Relaxed structures: Ba2YNbO6

In Ba2YNbO6, every Ba atom was replaced by Cd or Pb. Each began in the structure of Ba2YNbO6, and the atoms and the lattice relaxed within its symmetry.

Ba2YNbO6 (Fm-3m), relaxed in PBEsol (VASP):
{"group": "Fm-3m", "cell": {"a": 8.423}, "sites": [["Ba", "8c", 0.25, 0.25, 0.25], ["Nb", "4b", 0, 0, 0.5], ["O", "24e", 0, 0, 0.2637], ["Y", "4a", 0, 0, 0]]}

Pb2YNbO6 (Fm-3m), held on the lattice of Ba2YNbO6, relaxed in PBEsol (VASP):
{"group": "Fm-3m", "cell": {"a": 8.423}, "sites": [["Nb", "4b", 0, 0, 0.5], ["O", "24e", 0, 0, 0.2637], ["Pb", "8c", 0.25, 0.25, 0.25], ["Y", "4a", 0, 0, 0]]}
